Relaxed structures: HgSe

In HgSe, one Hg atom in 12 was replaced by Sn, Pt or Pb. All runs used one cell of 24 atoms, in which the atoms and the lattice relaxed.

Sn substituting for Hg in HgSe (P3221), 1 in 12, relaxed in r2SCAN+rVV10:
24
Lattice="4.3495 -7.2311 0.2439 4.3495 7.2311 -0.2439 0 -0.3154 9.9496" pbc="T T T"
Hg 3.727 6.061 -0.162
Hg 5.933 2.573 -0.084
Se 4.264 3.453 1.631
Se 4.264 -3.558 1.686
Se 2.109 -0.053 1.658
Se 6.477 -0.053 1.658
Hg 5.821 4.656 3.205
Hg 3.71 1.022 3.291
Hg 5.933 -2.678 3.4
Hg 3.727 -6.166 3.478
Se 5.474 -5.222 4.997
Se 5.444 1.725 4.986
Se 7.632 -1.833 5.108
Se 3.131 -1.786 5.193
Hg 3.658 3.423 6.516
Sn 1.214 -0.21 6.633
Hg 5.697 -0.21 6.633
Hg 3.658 -3.843 6.75
Se 3.131 1.366 8.073
Se 7.632 1.412 8.158
Se 5.444 -2.145 8.28
Se 5.474 4.801 8.269
Hg 3.71 -1.443 9.976
Hg 5.821 -5.077 10.061

Sn substituting for Hg in HgSe (P3221), 1 in 12, relaxed in rVV10:
24
Lattice="4.4088 -7.4005 0.2123 4.4088 7.4005 -0.2123 0 -0.2732 10.1314" pbc="T T T"
Hg 5.996 2.596 -0.065
Hg 3.761 6.186 -0.135
Se 4.292 -3.644 1.701
Se 2.108 -0.046 1.689
Se 6.535 -0.046 1.689
Se 4.292 3.553 1.676
Hg 5.996 -2.687 3.443
Hg 3.745 1.084 3.351
Hg 3.761 -6.277 3.513
Hg 1.493 -2.596 3.48
Se 5.561 -5.312 5.059
Se 5.54 1.805 5.075
Se 7.76 -1.837 5.187
Se 3.221 -1.791 5.25
Hg 3.69 3.53 6.655
Sn 1.271 -0.182 6.754
Hg 5.781 -0.182 6.754
Hg 3.69 -3.894 6.854
Se 3.221 1.427 8.258
Se 7.76 1.472 8.321
Se 5.54 -2.17 8.433
Se 5.561 4.948 8.449
Hg 1.493 2.232 10.028
Hg 3.745 -1.449 10.157

Pt substituting for Hg in HgSe (P3221), 1 in 12, relaxed in r2SCAN+rVV10:
24
Lattice="4.2371 -7.2878 0.0446 4.2371 7.2878 -0.0446 0 -0.0603 9.8386" pbc="T T T"
Hg 3.649 -1.145 0.015
Hg 5.528 -4.765 0.133
Se 4.036 3.578 1.447
Se 2.083 -0.01 1.64
Se 6.375 -0.01 1.64
Se 4.036 -3.598 1.833
Hg 5.528 4.745 3.147
Hg 3.649 1.125 3.265
Hg 3.721 -6.292 3.406
Hg 5.719 -2.54 3.363
Se 5.362 1.901 4.948
Se 2.812 -1.662 5.044
Se 7.456 -1.724 4.97
Se 1.265 1.806 4.977
Hg 3.455 -3.701 6.522
Pt 1.733 -0.04 6.559
Hg 5.491 -0.04 6.559
Hg 3.455 3.62 6.597
Se 1.265 -1.886 8.141
Se 2.812 1.582 8.074
Se 7.456 1.644 8.149
Se 5.362 -1.981 8.17
Hg 3.721 6.212 9.712
Hg 5.719 2.46 9.755

Pt substituting for Hg in HgSe (P3221), 1 in 12, relaxed in rVV10:
24
Lattice="4.3139 -7.4152 0.0569 4.3139 7.4152 -0.0569 0 -0.0767 10.0472" pbc="T T T"
Hg 3.706 -1.173 0.017
Hg 5.662 -4.851 0.149
Se 4.102 3.626 1.474
Se 2.086 -0.013 1.675
Se 6.438 -0.013 1.675
Se 4.102 -3.652 1.875
Hg 5.662 4.825 3.2
Hg 3.706 1.148 3.332
Hg 5.825 -2.557 3.442
Hg 3.75 -6.357 3.472
Se 7.626 -1.731 5.073
Se 1.274 1.847 5.086
Se 5.472 1.946 5.051
Se 2.877 -1.663 5.179
Hg 3.554 -3.777 6.671
Pt 1.666 -0.051 6.698
Hg 5.648 -0.051 6.698
Hg 3.554 3.675 6.725
Se 2.877 1.561 8.217
Se 5.472 -2.048 8.346
Se 1.274 -1.949 8.311
Se 7.626 1.629 8.323
Hg 3.75 6.255 9.924
Hg 5.825 2.455 9.954

Pb substituting for Hg in HgSe (P3221), 1 in 12, relaxed in r2SCAN+rVV10:
24
Lattice="4.3374 -7.3223 0.2272 4.3374 7.3223 -0.2272 0 -0.2924 9.9504" pbc="T T T"
Hg 5.894 2.58 -0.078
Hg 3.711 6.116 -0.124
Se 4.26 -3.571 1.66
Se 2.093 -0.049 1.658
Se 6.457 -0.049 1.658
Se 4.26 3.473 1.656
Hg 5.831 4.677 3.206
Hg 3.677 1.032 3.303
Hg 3.711 -6.213 3.441
Hg 5.894 -2.677 3.395
Se 5.444 -5.239 4.95
Se 5.421 1.734 4.993
Se 3.188 -1.856 5.129
Se 7.617 -1.884 5.101
Hg 3.619 3.479 6.53
Pb 1.237 -0.195 6.634
Hg 5.661 -0.195 6.634
Hg 3.619 -3.868 6.737
Se 3.188 1.466 8.138
Se 7.617 1.494 8.166
Se 5.421 -2.124 8.275
Se 5.444 4.849 8.317
Hg 3.677 -1.421 9.964
Hg 5.831 -5.067 10.062

Pb substituting for Hg in HgSe (P3221), 1 in 12, relaxed in rVV10:
24
Lattice="4.3999 -7.4688 0.2029 4.3999 7.4688 -0.2029 0 -0.2595 10.1374" pbc="T T T"
Hg 5.964 2.598 -0.057
Hg 3.749 6.231 -0.111
Se 4.289 -3.654 1.68
Se 2.095 -0.043 1.69
Se 6.52 -0.043 1.69
Se 4.289 3.568 1.699
Hg 5.964 -2.684 3.436
Hg 3.717 1.09 3.366
Hg 3.749 -6.317 3.49
Hg 1.509 -2.647 3.47
Se 5.539 -5.321 5.024
Se 5.521 1.81 5.083
Se 3.267 -1.85 5.202
Se 7.745 -1.877 5.184
Hg 3.668 3.571 6.667
Hg 3.668 -3.917 6.849
Pb 1.288 -0.173 6.758
Hg 5.762 -0.173 6.758
Se 3.267 1.504 8.315
Se 7.745 1.531 8.333
Se 5.521 -2.156 8.433
Se 5.539 4.975 8.493
Hg 1.509 2.301 10.046
Hg 3.717 -1.436 10.151
